Relaxed structures: Si4C3Ge

One point defect at a time was put into Si4C3Ge: Si vacancy (next to 2 C); Ge vacancy. The perfect cell has 32 atoms. Its lattice was held, and the atoms relaxed.

A neutral Si vacancy (next to 2 C) in Si4C3Ge (Amm2), 32-atom cell, relaxed in r2SCAN (VASP):
{"group": "Imm2", "cell": {"a": 6.66, "b": 12.824, "c": 9.445}, "sites": [["C", "4c", 0.2223, 0.5, 0.75], ["C", "4c", 0.2494, 0.5, 0.2506], ["C", "4d", 0, 0.1234, 0.0097], ["C", "4d", 0, 0.3743, 0.0063], ["C", "8e", 0.2474, 0.2489, 0.7489], ["Ge", "4d", 0, 0.0926, 0.4779], ["Ge", "4d", 0, 0.3666, 0.5033], ["Si", "2a", 0, 0, 0.8825], ["Si", "2b", 0, 0.5, 0.3489], ["Si", "2b", 0, 0.5, 0.8795], ["Si", "4d", 0, 0.2393, 0.3435], ["Si", "4d", 0, 0.2497, 0.8824], ["Si", "8e", 0.2288, 0.1221, 0.1442], ["Si", "8e", 0.2342, 0.3759, 0.1321]]}

A neutral Si vacancy (next to 2 C) in Si4C3Ge (Amm2), 32-atom cell, relaxed in PBEsol (VASP):
{"group": "Imm2", "cell": {"a": 6.682, "b": 12.674, "c": 9.458}, "sites": [["C", "4c", 0.2273, 0, 0.2452], ["C", "4c", 0.2484, 0.5, 0.2505], ["C", "4d", 0, 0.1259, 0.9938], ["C", "4d", 0, 0.3765, 0.9899], ["C", "8e", 0.2458, 0.2521, 0.2508], ["Ge", "4d", 0, 0.132, 0.4932], ["Ge", "4d", 0, 0.4068, 0.527], ["Si", "2a", 0, 0, 0.1199], ["Si", "2a", 0, 0, 0.6542], ["Si", "2b", 0, 0.5, 0.1181], ["Si", "4d", 0, 0.2508, 0.1178], ["Si", "4d", 0, 0.2575, 0.6584], ["Si", "8e", 0.2261, 0.3782, 0.854], ["Si", "8e", 0.2353, 0.1242, 0.8696]]}

A neutral Ge vacancy in Si4C3Ge (Amm2), 32-atom cell, relaxed in r2SCAN (VASP):
{"group": "Imm2", "cell": {"a": 6.66, "b": 12.824, "c": 9.445}, "sites": [["C", "2a", 0, 0, 0.0032], ["C", "2b", 0, 0.5, 0.9974], ["C", "4d", 0, 0.249, 0.0035], ["C", "8e", 0.2473, 0.1227, 0.2536], ["C", "8e", 0.2496, 0.1244, 0.7452], ["Ge", "2b", 0, 0.5, 0.5001], ["Ge", "4d", 0, 0.2365, 0.4995], ["Si", "4c", 0.2283, 0, 0.1363], ["Si", "4c", 0.235, 0.5, 0.1279], ["Si", "4d", 0, 0.0925, 0.3591], ["Si", "4d", 0, 0.1248, 0.8776], ["Si", "4d", 0, 0.3705, 0.3432], ["Si", "4d", 0, 0.3752, 0.8755], ["Si", "8e", 0.2267, 0.2471, 0.1374]]}

A neutral Ge vacancy in Si4C3Ge (Amm2), 32-atom cell, relaxed in PBEsol (VASP):
{"group": "Imm2", "cell": {"a": 6.682, "b": 12.674, "c": 9.458}, "sites": [["C", "2a", 0, 0, 0.0032], ["C", "2b", 0, 0.5, 0.9968], ["C", "4d", 0, 0.2512, 0.9968], ["C", "8e", 0.2468, 0.3771, 0.7441], ["C", "8e", 0.2476, 0.3764, 0.2562], ["Ge", "2a", 0, 0, 0.4971], ["Ge", "4d", 0, 0.2604, 0.4992], ["Si", "4c", 0.2256, 0.5, 0.8621], ["Si", "4c", 0.2362, 0, 0.8761], ["Si", "4d", 0, 0.1253, 0.1247], ["Si", "4d", 0, 0.1279, 0.6609], ["Si", "4d", 0, 0.3756, 0.1236], ["Si", "4d", 0, 0.4073, 0.638], ["Si", "8e", 0.2249, 0.2535, 0.862]]}
